Ta3AlC4 (Cmmm)

This crystal was built from Ta3NbC4 (Cmmm; itself made from TaC by substitution) by replacing Nb by Al.

How was it computed?
ABINIT relaxed the cell in PBEsol, with JTH v2.0 PAW datasets, a 23 Ha cutoff and 0.1 eV Gaussian smearing. A copy was also relaxed with the machine-learned potential MACE-MPA-0 and LAK (VASP).

Computing times, on virtual CPUs of a shared server
Method | k-points | One run
PBEsol (ABINIT) | 7×7×12 | 2.4 min on 8 CPUs
LAK (VASP) | 7×7×12 | not given
MACE-MPA-0 | n/a | under 1 s on 1 CPU
One run is the wall time to compute the 8-atom cell from scratch, at fixed geometry with those k-points, plus any analysis of its bands, orbitals and charges, which differs between methods.

The density of states is a broadened average over interpolated bands, and can be 20% or more from the value at the Fermi level itself. The formation energy's elemental references include diamond-cubic C.

Where are the atoms?
data_Ta3AlC4
_symmetry_space_group_name_H-M 'Cmmm'
_symmetry_Int_Tables_number 65
_cell_length_a 6.215
_cell_length_b 8.82
_cell_length_c 3.109
_cell_angle_alpha 90
_cell_angle_beta 90
_cell_angle_gamma 90
loop_
_atom_site_label
_atom_site_fract_x
_atom_site_fract_y
_atom_site_fract_z
C1 0.2441 0 0
C2 0 0.2474 0.5
Al1 0 0 0.5
Ta1 0.25 0.25 0
Ta2 0 0.5 0.5

What is known of its stability?
At 0 K, local-orbital PBE in the program CP2K finds no imaginary vibration at the zone centre.

What does the calculation predict?
Formation energy (eV/atom): PBEsol gives −0.427, MACE-MPA-0 gives −0.375, LAK gives −0.450
Volume per atom (Å³): PBEsol gives 10.65, MACE-MPA-0 gives 10.93, LAK gives 10.94
Bulk modulus (GPa): MACE-MPA-0 gives 320
Density of states at E_F (states/eV per atom): PBEsol gives 0.28, LAK gives 0.25
Shear modulus (GPa): MACE-MPA-0 gives 167
Highest phonon at Γ (cm⁻¹): MACE-MPA-0 gives 699

It has no band gap in PBEsol, and the states at the Fermi level are mainly Ta d and C p.